Relaxed structures: Zr3Se5Te

In Zr3Se5Te, every Zr atom was replaced by Ti or Hf. Each began in the structure of Zr3Se5Te, and the atoms and the lattice relaxed within its symmetry.

Zr3Se5Te (P3m1), relaxed in rVV10 (our DFT code):
{"group": "P3m1", "cell": {"a": 3.848, "c": 18.884}, "sites": [["Se", "1b", "1/3", "2/3", 0.4235], ["Se", "1b", "1/3", "2/3", 0.7494], ["Se", "1c", "2/3", "1/3", 0.2553], ["Se", "1c", "2/3", "1/3", 0.5813], ["Se", "1c", "2/3", "1/3", 0.9072], ["Te", "1b", "1/3", "2/3", 0.0903], ["Zr", "1a", 0, 0, 0.3396], ["Zr", "1a", 0, 0, 0.6652], ["Zr", "1a", 0, 0, 0.9883]]}

Zr3Se5Te (P3m1), relaxed in BEEF-vdW (VASP):
{"group": "P3m1", "cell": {"a": 3.842, "c": 20.193}, "sites": [["Se", "1b", "1/3", "2/3", 0.4152], ["Se", "1b", "1/3", "2/3", 0.7439], ["Se", "1c", "2/3", "1/3", 0.2591], ["Se", "1c", "2/3", "1/3", 0.5878], ["Se", "1c", "2/3", "1/3", 0.9152], ["Te", "1b", "1/3", "2/3", 0.0854], ["Zr", "1a", 0, 0, 0.3373], ["Zr", "1a", 0, 0, 0.6657], ["Zr", "1a", 0, 0, 0.9904]]}

Zr3Se5Te (P3m1), relaxed in r2SCAN+rVV10 (our DFT code):
{"group": "P3m1", "cell": {"a": 3.817, "c": 18.889}, "sites": [["Se", "1b", "1/3", "2/3", 0.4217], ["Se", "1b", "1/3", "2/3", 0.7478], ["Se", "1c", "2/3", "1/3", 0.2568], ["Se", "1c", "2/3", "1/3", 0.583], ["Se", "1c", "2/3", "1/3", 0.9089], ["Te", "1b", "1/3", "2/3", 0.0886], ["Zr", "1a", 0, 0, 0.3394], ["Zr", "1a", 0, 0, 0.6653], ["Zr", "1a", 0, 0, 0.9885]]}

Ti3Se5Te (P3m1), relaxed in rVV10 (our DFT code):
{"group": "P3m1", "cell": {"a": 3.611, "c": 18.665}, "sites": [["Se", "1b", "1/3", "2/3", 0.4235], ["Se", "1b", "1/3", "2/3", 0.7479], ["Se", "1c", "2/3", "1/3", 0.2585], ["Se", "1c", "2/3", "1/3", 0.5831], ["Se", "1c", "2/3", "1/3", 0.9075], ["Te", "1b", "1/3", "2/3", 0.0872], ["Ti", "1a", 0, 0, 0.3411], ["Ti", "1a", 0, 0, 0.6653], ["Ti", "1a", 0, 0, 0.9859]]}

Ti3Se5Te (P3m1), relaxed in BEEF-vdW (VASP):
{"group": "P3m1", "cell": {"a": 3.597, "c": 19.693}, "sites": [["Se", "1b", "1/3", "2/3", 0.4175], ["Se", "1b", "1/3", "2/3", 0.7449], ["Se", "1c", "2/3", "1/3", 0.2616], ["Se", "1c", "2/3", "1/3", 0.5891], ["Se", "1c", "2/3", "1/3", 0.9122], ["Te", "1b", "1/3", "2/3", 0.082], ["Ti", "1a", 0, 0, 0.3397], ["Ti", "1a", 0, 0, 0.6668], ["Ti", "1a", 0, 0, 0.9862]]}

Ti3Se5Te (P3m1), relaxed in r2SCAN+rVV10 (our DFT code):
{"group": "P3m1", "cell": {"a": 3.572, "c": 18.663}, "sites": [["Se", "1b", "1/3", "2/3", 0.4221], ["Se", "1b", "1/3", "2/3", 0.7466], ["Se", "1c", "2/3", "1/3", 0.2601], ["Se", "1c", "2/3", "1/3", 0.5847], ["Se", "1c", "2/3", "1/3", 0.9087], ["Te", "1b", "1/3", "2/3", 0.0853], ["Ti", "1a", 0, 0, 0.3413], ["Ti", "1a", 0, 0, 0.6654], ["Ti", "1a", 0, 0, 0.9858]]}

Hf3Se5Te (P3m1), relaxed in r2SCAN+D3(BJ) (our DFT code):
{"group": "P3m1", "cell": {"a": 3.783, "c": 18.958}, "sites": [["Hf", "1a", 0, 0, 0.3394], ["Hf", "1a", 0, 0, 0.6654], ["Hf", "1a", 0, 0, 0.9888], ["Se", "1b", "1/3", "2/3", 0.4207], ["Se", "1b", "1/3", "2/3", 0.747], ["Se", "1c", "2/3", "1/3", 0.2578], ["Se", "1c", "2/3", "1/3", 0.5841], ["Se", "1c", "2/3", "1/3", 0.9098], ["Te", "1b", "1/3", "2/3", 0.0871]]}

Hf3Se5Te (P3m1), relaxed in rVV10 (our DFT code):
{"group": "P3m1", "cell": {"a": 3.825, "c": 18.94}, "sites": [["Hf", "1a", 0, 0, 0.3395], ["Hf", "1a", 0, 0, 0.6653], ["Hf", "1a", 0, 0, 0.9886], ["Se", "1b", "1/3", "2/3", 0.4226], ["Se", "1b", "1/3", "2/3", 0.7486], ["Se", "1c", "2/3", "1/3", 0.2562], ["Se", "1c", "2/3", "1/3", 0.5823], ["Se", "1c", "2/3", "1/3", 0.9081], ["Te", "1b", "1/3", "2/3", 0.0889]]}

Hf3Se5Te (P3m1), relaxed in BEEF-vdW (VASP):
{"group": "P3m1", "cell": {"a": 3.811, "c": 20.315}, "sites": [["Hf", "1a", 0, 0, 0.3381], ["Hf", "1a", 0, 0, 0.6657], ["Hf", "1a", 0, 0, 0.99], ["Se", "1b", "1/3", "2/3", 0.415], ["Se", "1b", "1/3", "2/3", 0.7428], ["Se", "1c", "2/3", "1/3", 0.261], ["Se", "1c", "2/3", "1/3", 0.5889], ["Se", "1c", "2/3", "1/3", 0.9155], ["Te", "1b", "1/3", "2/3", 0.083]]}

Hf3Se5Te (P3m1), relaxed in r2SCAN+rVV10 (our DFT code):
{"group": "P3m1", "cell": {"a": 3.783, "c": 18.956}, "sites": [["Hf", "1a", 0, 0, 0.3394], ["Hf", "1a", 0, 0, 0.6654], ["Hf", "1a", 0, 0, 0.9888], ["Se", "1b", "1/3", "2/3", 0.4209], ["Se", "1b", "1/3", "2/3", 0.747], ["Se", "1c", "2/3", "1/3", 0.2577], ["Se", "1c", "2/3", "1/3", 0.5839], ["Se", "1c", "2/3", "1/3", 0.9097], ["Te", "1b", "1/3", "2/3", 0.0872]]}

Ti3Se5Te (P3m1), held on the lattice of Zr3Se5Te, relaxed in r2SCAN+D3(BJ) (our DFT code):
{"group": "P3m1", "cell": {"a": 3.814, "c": 18.852}, "sites": [["Se", "1b", "1/3", "2/3", 0.4162], ["Se", "1b", "1/3", "2/3", 0.7405], ["Se", "1c", "2/3", "1/3", 0.2661], ["Se", "1c", "2/3", "1/3", 0.5905], ["Se", "1c", "2/3", "1/3", 0.9156], ["Te", "1b", "1/3", "2/3", 0.0794], ["Ti", "1a", 0, 0, 0.3413], ["Ti", "1a", 0, 0, 0.6652], ["Ti", "1a", 0, 0, 0.9852]]}

Ti3Se5Te (P3m1), held on the lattice of Zr3Se5Te, relaxed in rVV10 (our DFT code):
{"group": "P3m1", "cell": {"a": 3.848, "c": 18.884}, "sites": [["Se", "1b", "1/3", "2/3", 0.4174], ["Se", "1b", "1/3", "2/3", 0.7418], ["Se", "1c", "2/3", "1/3", 0.2638], ["Se", "1c", "2/3", "1/3", 0.5883], ["Se", "1c", "2/3", "1/3", 0.915], ["Te", "1b", "1/3", "2/3", 0.0823], ["Ti", "1a", 0, 0, 0.3407], ["Ti", "1a", 0, 0, 0.6648], ["Ti", "1a", 0, 0, 0.986]]}

Ti3Se5Te (P3m1), held on the lattice of Zr3Se5Te, relaxed in BEEF-vdW (VASP):
{"group": "P3m1", "cell": {"a": 3.842, "c": 20.21}, "sites": [["Se", "1b", "1/3", "2/3", 0.412], ["Se", "1b", "1/3", "2/3", 0.737], ["Se", "1c", "2/3", "1/3", 0.27], ["Se", "1c", "2/3", "1/3", 0.595], ["Se", "1c", "2/3", "1/3", 0.9197], ["Te", "1b", "1/3", "2/3", 0.0743], ["Ti", "1a", 0, 0, 0.3412], ["Ti", "1a", 0, 0, 0.6658], ["Ti", "1a", 0, 0, 0.985]]}

Ti3Se5Te (P3m1), held on the lattice of Zr3Se5Te, relaxed in r2SCAN+rVV10 (our DFT code):
{"group": "P3m1", "cell": {"a": 3.817, "c": 18.888}, "sites": [["Se", "1b", "1/3", "2/3", 0.416], ["Se", "1b", "1/3", "2/3", 0.7405], ["Se", "1c", "2/3", "1/3", 0.2661], ["Se", "1c", "2/3", "1/3", 0.5906], ["Se", "1c", "2/3", "1/3", 0.9157], ["Te", "1b", "1/3", "2/3", 0.0794], ["Ti", "1a", 0, 0, 0.3412], ["Ti", "1a", 0, 0, 0.6652], ["Ti", "1a", 0, 0, 0.9853]]}
